TiVS3Se (Pm)

This crystal was built from HfVS3Se (Pm; itself made from HfS2 by substitution) by replacing Hf by Ti.

How was it computed?
The geometry is from r2SCAN+rVV10 (our DFT code, 500 eV cutoff) under symmetry constraints. Single-point runs followed with the hybrid HSE06 (our DFT code) and PBEsol+SOC (VASP). Values from rVV10 (our DFT code) follow a separate relaxation.

Computing times, on virtual CPUs of a shared AMD EPYC server
Method | k-points | One run
r2SCAN+rVV10 (our DFT code) | 6×10×6 | 3.2 min on 1 CPU
rVV10 (our DFT code) | 6×10×6 | 2.4 min on 1 CPU
PBEsol+SOC (VASP) | 6×10×6 | not given
r2SCAN (our DFT code) | 6×10×6 | 1.7 min on 1 CPU
HSE06 (our DFT code) | 5×8×5 | 2.4 min on 4 CPUs
PBEsol+DMFT (w2dynamics) | 10×6×6 | not given
One run is the wall time to compute the 6-atom cell from scratch, at fixed geometry with those k-points, plus any analysis of its bands, orbitals and charges, which differs between methods. DMFT's k-points and times are for primitive cells, which can have fewer atoms, and one run covers its bands and all the iterations of its loop.

r2SCAN+rVV10 tends to overstate a metal's moments. The formation energy's elemental references include the S8 molecule. HSE06 tends to make a metal's bands too wide and its moments too large, so a GGA is often nearer to measurement. The density of states is a broadened average over interpolated bands, and can be 20% or more from the value at the Fermi level itself. The spins were started parallel, and another order may lie lower.

Where are the atoms?
{"space_group": "Pm (No. 6)", "abc_angstrom": [5.836, 3.35, 5.883], "angles": [90, 90.42, 90], "sites": [["S", "1b", 0.1699, 0.5, 0.2484], ["S", "1a", 0.6625, 0, 0.2379], ["S", "1a", 0.3358, 0, 0.7652], ["V", "1b", 0.4969, 0.5, 0.0042], ["Se", "1b", 0.8295, 0.5, 0.7336], ["Ti", "1a", 0.0054, 0, 0.0108]]}

What does the calculation predict?
Property | r2SCAN+rVV10 | HSE06 | rVV10 | PBEsol+SOC
Formation energy (eV/atom) | −1.271 | n/a | −1.108 | n/a
Spin moment per atom (μB) | 0.18 | 0.20 | 0.17 | 0.16
Volume per atom (Å³) | 19.17 | n/a | 19.47 | n/a
Bulk modulus (GPa) | 40 | n/a | 41 | n/a
Density of states at E_F (states/eV per atom) | 0.33 | 0.19 | 0.50 | 0.55
Shear modulus (GPa) | 27 | n/a | 26 | n/a

It has no band gap in r2SCAN+rVV10. It has none in HSE06 either. Dynamical mean-field theory (PBEsol+DMFT in w2dynamics; U = 3.7 eV and J = 0.57 eV on Ti d; U = 4.9 eV and J = 0.64 eV on V d; a static U of 3 eV on S p and 3 eV on Se p) describes the paramagnet at 600 K. Such results depend on U and J, and some true Mott insulators stay metals. The paramagnet is a Fermi liquid. It has a mass enhancement of 1.6 and unscreened d moments of up to 0.7 μB.

What is known of its stability?
At 0 K, rVV10 finds no imaginary vibration at the zone centre.